Relaxed structures: PbHfO3

In PbHfO3, one O atom in 18 (next to 3 Hf) was replaced by N or F. All runs used one cell of 30 atoms, in which the atoms and the lattice relaxed.

PbHfO3 (P-1), relaxed in r2SCAN:
{"group": "P-1", "cell": {"a": 3.993, "b": 5.845, "c": 6.998, "alpha": 96.79, "beta": 90.04, "gamma": 109.95}, "sites": [["Hf", "2i", 0.3679, 0.7357, 0.0873], ["O", "2i", 0.1728, 0.3457, 0.9619], ["O", "2i", 0.3235, 0.645, 0.3612], ["O", "2i", 0.4469, 0.8928, 0.8219], ["Pb", "2i", 0.1231, 0.2439, 0.3862]]}

PbHfO3 (started in P-1), relaxed in PBEsol (doubtful: it relaxed to a cell whose proportions differ from the given one's by over 8%):
{"group": "C2/m", "cell": {"a": 11.008, "b": 3.973, "c": 6.93, "beta": 96.89}, "sites": [["Hf", "4i", 0.1321, 0.5, 0.9136], ["O", "4i", 0.0524, 0.5, 0.1796], ["O", "4i", 0.1733, 0, 0.9644], ["O", "4i", 0.1764, 0.5, 0.636], ["Pb", "4i", 0.1222, 0, 0.3887]]}

N substituting for O (next to 3 Hf) in PbHfO3 (P-1), 1 in 18, relaxed in r2SCAN:
30
Lattice="-0.8082 -3.9622 6.7888 5.4837 5.9963 0.0455 -5.5497 6.0572 0.044" pbc="T T T"
N 1.812 4.013 0.045
O 3.607 6.003 0.138
O -1.966 8.047 0.34
O -1.977 4.008 0.418
Hf -1.573 1.985 0.58
Hf -1.604 6.053 0.616
Hf -1.619 10.062 0.655
O 0.375 1.81 1.264
O 0.344 6.208 1.294
O 0.408 10.163 1.327
Pb 1.046 3.964 2.323
O -2.337 1.795 2.46
O -2.367 6.021 2.544
O 3.333 3.995 2.58
Pb 0.983 -0.074 2.729
Pb 0.947 7.915 2.792
Pb -1.825 0.134 4.124
Pb -1.805 4.241 4.15
Pb 3.59 2.184 4.232
O 1.372 1.953 4.318
O -4.034 4.278 4.403
O 1.475 6.162 4.395
O -1.246 -1.864 5.55
O -1.303 1.952 5.598
O -1.248 5.969 5.643
Hf 0.727 -1.921 6.238
Hf 0.674 2.01 6.225
Hf 0.697 6.065 6.317
O -4.364 2.089 6.501
O 1.119 4.056 6.542

N substituting for O (next to 3 Hf) in PbHfO3 (P-1), 1 in 18, relaxed in PBEsol (doubtful: it relaxed to a cell whose proportions differ from the given one's by over 8%):
30
Lattice="-0.7968 -3.9585 6.7395 5.5005 5.9699 0.0443 -5.5403 6.0065 0.0092" pbc="T T T"
N 1.825 3.994 0.053
O 3.627 5.973 0.104
O -1.942 7.994 0.267
O -1.969 3.984 0.376
Hf -1.564 1.974 0.56
Hf -1.586 6.011 0.59
Hf -1.597 9.993 0.61
O 0.372 1.803 1.258
O 0.353 6.171 1.273
O 0.421 10.061 1.301
Pb 1.063 3.961 2.328
O -2.318 1.822 2.447
O -2.325 6 2.52
O 3.356 3.992 2.572
Pb 1.002 -0.056 2.718
Pb 0.972 7.915 2.762
Pb -1.822 0.074 4.061
Pb -1.787 4.14 4.101
Pb 3.611 2.104 4.204
O 1.381 1.914 4.259
O -4.029 4.181 4.316
O 1.488 6.091 4.324
O -1.22 -1.865 5.495
O -1.271 1.933 5.526
O -1.211 5.934 5.559
Hf 0.738 -1.927 6.196
Hf 0.692 1.983 6.175
Hf 0.728 6.009 6.246
O -4.351 2.046 6.458
O 1.151 4.011 6.488

N substituting for O (next to 3 Hf) in PbHfO3 (P-1), 1 in 18, relaxed in r2SCAN+rVV10:
30
Lattice="-0.8247 -3.9711 6.7387 5.4709 5.9915 0.0196 -5.5155 6.0327 0.039" pbc="T T T"
N 1.808 4.011 0.025
O 3.612 5.996 0.106
O -1.939 8.027 0.327
O -1.956 3.998 0.413
Hf -1.559 1.98 0.579
Hf -1.587 6.036 0.606
Hf -1.594 10.036 0.63
O 0.386 1.8 1.256
O 0.358 6.192 1.274
O 0.431 10.12 1.298
Pb 1.044 3.976 2.318
O -2.324 1.809 2.457
O -2.349 6.022 2.529
O 3.327 4.019 2.559
Pb 0.971 -0.057 2.715
Pb 0.947 7.936 2.754
Pb -1.826 0.078 4.075
Pb -1.79 4.166 4.098
O 1.353 1.931 4.25
Pb 3.574 2.122 4.191
O -4.017 4.219 4.341
O 1.466 6.101 4.313
O -1.26 -1.866 5.499
O -1.317 1.95 5.531
O -1.254 5.945 5.565
Hf 0.706 -1.929 6.181
Hf 0.654 1.994 6.16
Hf 0.691 6.034 6.232
O -4.361 2.058 6.433
O 1.105 4.03 6.468

N substituting for O (next to 3 Hf) in PbHfO3 (P-1), 1 in 18, relaxed in HSE06 (doubtful: a missing or small moment may come from starting with too little spin, or none):
30
Lattice="-0.7825 -3.9364 6.7998 5.4699 5.9986 0.0887 -5.5686 6.0896 0.0627" pbc="T T T"
N 1.805 4.012 0.074
O 3.576 6.009 0.198
O -1.999 4.022 0.445
O -1.999 8.07 0.372
Hf -1.583 1.992 0.584
Hf -1.626 6.073 0.638
Hf -1.651 10.092 0.7
O 0.37 1.801 1.269
O 0.32 6.22 1.325
O 0.379 10.237 1.384
Pb 1.037 3.932 2.317
O -2.341 1.783 2.47
O 3.31 3.951 2.598
O -2.414 6.019 2.56
Pb 0.977 -0.117 2.729
Pb 0.94 7.878 2.834
Pb -1.797 0.238 4.165
Pb -1.816 4.351 4.197
Pb 3.59 2.286 4.256
O 1.398 2.019 4.378
O -4.035 4.373 4.446
O 1.507 6.235 4.477
O -1.231 -1.83 5.57
O -1.289 1.966 5.64
O -1.236 6.002 5.718
Hf 0.749 -1.9 6.264
Hf 0.701 2.047 6.271
Hf 0.704 6.117 6.394
O -4.342 2.142 6.52
O 1.128 4.101 6.613

F substituting for O (next to 3 Hf) in PbHfO3 (P-1), 1 in 18, relaxed in r2SCAN:
30
Lattice="-0.7979 -3.9215 6.9427 5.5082 5.9726 0.0775 -5.5969 6.0538 0.0631" pbc="T T T"
O 3.464 5.913 0.312
O -2.011 4.004 0.358
O -2.086 8.063 0.404
Hf -1.545 1.997 0.62
Hf -1.577 6.029 0.688
Hf -1.522 10.04 0.783
O 0.416 2.186 1.207
O 0.411 6.077 1.29
O 0.373 10.112 1.326
O -2.233 1.744 2.504
O 3.241 3.909 2.564
O -2.238 5.96 2.604
Pb 1.018 -0.042 2.75
Pb 0.984 3.911 2.825
Pb 1.001 7.809 2.812
Pb -1.81 0.2 4.3
Pb -1.916 4.291 4.323
Pb -1.909 8.184 4.32
O 1.385 2.072 4.483
O 1.355 6.178 4.513
O -4.175 4.457 4.602
O -1.232 -2.134 5.762
O -1.267 2.051 5.811
O -1.298 6.008 5.84
Hf 0.688 2.19 6.376
Hf -4.887 4.021 6.432
Hf 0.684 6.092 6.422
F 1.039 0.092 6.718
O -4.381 2.109 6.672
O 1.135 4.105 6.695

F substituting for O (next to 3 Hf) in PbHfO3 (P-1), 1 in 18, relaxed in PBEsol (doubtful: it relaxed to a cell whose proportions differ from the given one's by over 8%):
30
Lattice="-0.8041 -3.9341 6.899 5.5232 5.9516 0.0511 -5.5736 5.9973 0.0275" pbc="T T T"
O -1.99 3.976 0.316
O 3.483 5.892 0.28
O -2.062 8.012 0.355
Hf -1.532 1.979 0.604
Hf -1.553 5.987 0.645
Hf -1.483 9.973 0.726
O 0.421 2.159 1.202
O 0.429 6.003 1.261
O 0.41 10.014 1.278
O -2.215 1.767 2.499
O 3.265 3.946 2.549
O -2.217 5.941 2.56
Pb 1.03 -0.005 2.748
Pb 1.002 3.939 2.805
Pb 1.032 7.804 2.756
Pb -1.817 0.117 4.232
Pb -1.906 4.171 4.241
Pb -1.877 8.049 4.222
O 1.389 1.98 4.419
O 1.384 6.082 4.425
O -4.17 4.333 4.504
O -1.235 -2.141 5.705
O -1.257 2.041 5.73
O -1.27 5.953 5.74
Hf 0.693 2.142 6.308
Hf -4.874 3.944 6.348
Hf 0.702 6.018 6.335
O -4.369 2.042 6.616
O 1.153 4.046 6.629
F 1.047 0.056 6.654

F substituting for O (next to 3 Hf) in PbHfO3 (P-1), 1 in 18, relaxed in r2SCAN+rVV10:
30
Lattice="-0.8181 -3.9373 6.901 5.4943 5.965 0.0416 -5.5569 6.0222 0.052" pbc="T T T"
O 3.475 5.908 0.274
O -1.994 3.989 0.351
O -2.055 8.034 0.39
Hf -1.532 1.987 0.614
Hf -1.551 6.004 0.668
Hf -1.494 10.005 0.75
O 0.422 2.179 1.2
O 0.443 6.027 1.271
O 0.402 10.048 1.279
O -2.229 1.742 2.496
O 3.224 3.957 2.54
O -2.196 5.96 2.588
Pb 1.001 -0.001 2.727
Pb 0.978 3.953 2.803
Pb 1.009 7.81 2.765
Pb -1.889 8.084 4.247
Pb -1.808 0.124 4.253
Pb -1.92 4.217 4.258
O 1.378 1.98 4.421
O 1.333 6.11 4.42
O -4.162 4.411 4.543
O -1.252 -2.141 5.713
O -1.277 2.04 5.751
O -1.313 5.977 5.753
Hf 0.683 -2.046 6.319
Hf 0.675 2.151 6.304
Hf 0.671 6.046 6.335
O -4.372 2.065 6.61
O 1.12 4.065 6.604
F 1.02 0.065 6.673

F substituting for O (next to 3 Hf) in PbHfO3 (P-1), 1 in 18, relaxed in HSE06:
30
Lattice="-0.7708 -3.9112 6.9467 5.5138 5.9833 0.1146 -5.6262 6.0869 0.0657" pbc="T T T"
O 3.449 5.925 0.345
O -2.031 4.022 0.367
O -2.116 8.096 0.413
Hf -1.557 2.007 0.615
Hf -1.597 6.055 0.696
Hf -1.551 10.079 0.799
O 0.409 2.192 1.212
O 0.389 6.124 1.302
O 0.339 10.172 1.362
O -2.255 1.746 2.495
O 3.23 3.868 2.57
O -2.26 5.977 2.612
Pb 0.996 3.867 2.847
Pb -4.591 5.998 2.825
Pb 0.994 7.806 2.846
Pb -1.81 0.271 4.313
Pb 3.704 2.186 4.295
Pb -1.909 4.374 4.343
O 1.413 2.146 4.52
O -4.155 4.499 4.628
O 1.37 6.245 4.569
O -1.199 -2.131 5.776
O -1.246 2.072 5.833
O -1.281 6.044 5.884
Hf 0.708 2.228 6.417
Hf -4.881 4.063 6.456
Hf 0.704 6.137 6.476
F 1.065 0.115 6.722
O -4.368 2.148 6.693
O 1.164 4.144 6.738
